Tetragonal TaRuPt2 from first principles

The starting structure is a calculated one from the Alexandria database (agm003186682).

Structure relaxed by PBEsol in our DFT code. Relaxed separately: the machine-learned potential PET-OMAD-S.

Computing times, on virtual CPUs of a shared AMD EPYC server
Method | k-points | One run
PBEsol (our DFT code) | 10×10×10 | 24 s on 1 CPU
r2SCAN (our DFT code) | 10×10×10 | 37 s on 1 CPU
TM (VASP) | 10×10×10 | not given
HSE06 (our DFT code) | 8×8×8 | 47 s on 4 CPUs
PET-OMAD-S | n/a | under 1 s on 1 CPU
PBEsol+DMFT (w2dynamics) | 16×16×14 | not given
One run is the wall time to compute the 4-atom cell from scratch, at fixed geometry with those k-points, plus any analysis of its bands, orbitals and charges, which differs between methods. DMFT's k-points and times are for primitive cells, which can have fewer atoms, and one run covers its bands and all the iterations of its loop.

The plasma energy is the unscreened one, from the bands' slopes on the Fermi surface, which was sampled on a fine grid of its own, and not on the k-mesh. It is not the plasmon's energy, which is shifted by transitions between bands. Among metals that have been measured, Drude fits to optical data mostly come within 10% of such values for simple and noble metals. They are up to about 40% lower for transition metals and their compounds, and lower still for strongly correlated ones. The mean over directions is a root mean square. Spin-orbit coupling can matter with Pt and Ta: in tests on metals with 5d elements, it lowered the plasma energy by 5% typically and 17% at most. The resistivity is only the part that phonons cause in a perfect, ordered crystal, by the Boltzmann equation with harmonic phonons and no thermal expansion. In tests, half of 74 compounds measured 1.1 to 2 times r2SCAN's value, or 1.2 to 2.1 times PBEsol's, in part from their defects. A quarter measured more, carbides often several times as much, and a few about a third less than was computed. Spin-orbit coupling is left out, and can matter with Pt or Ta: in tests with Ta, W, Re, Ir and Pt, leaving it out put the resistivity 4 to 36% low. The mean over directions is the inverse of the mean conductivity, and is near a polycrystal's value.

The crystal is tetragonal (P4/mmm). Its primitive cell in POSCAR format:
TaRuPt2
1.0
3.8463 0 0
0 3.8463 0
0 0 4.0285
Ru Ta Pt
1 1 2
Direct
0.5 0.5 0
0 0 0
0 0.5 0.5
0.5 0 0.5

At 0 K, PBEsol finds no imaginary vibration in a supercell of 192 atoms.

Property | Method and value
Formation energy (eV/atom) | PBEsol gives −0.614, PET-OMAD-S gives −0.612
Volume per atom (Å³) | PBEsol gives 14.90, PET-OMAD-S gives 14.86
Resistivity from phonons at 300 K (mean over directions), in μΩ cm | PBEsol gives 16.8
Drude plasma energy (mean over directions), in eV | PBEsol gives 4.67

It has no band gap in PBEsol, and the states at the Fermi level are mainly Pt d and Ru d. It has none in HSE06 either. BLYP in the program Quantum ESPRESSO disagrees on the volume per atom, giving 16.13 Å³. Dynamical mean-field theory (PBEsol+DMFT in w2dynamics; U = 4.7 eV and J = 0.62 eV on Ru d) describes the paramagnet at 600 K. Such results depend on U and J. The paramagnet is a Fermi liquid. It has a mass enhancement of 1.1 and no large unscreened d moment.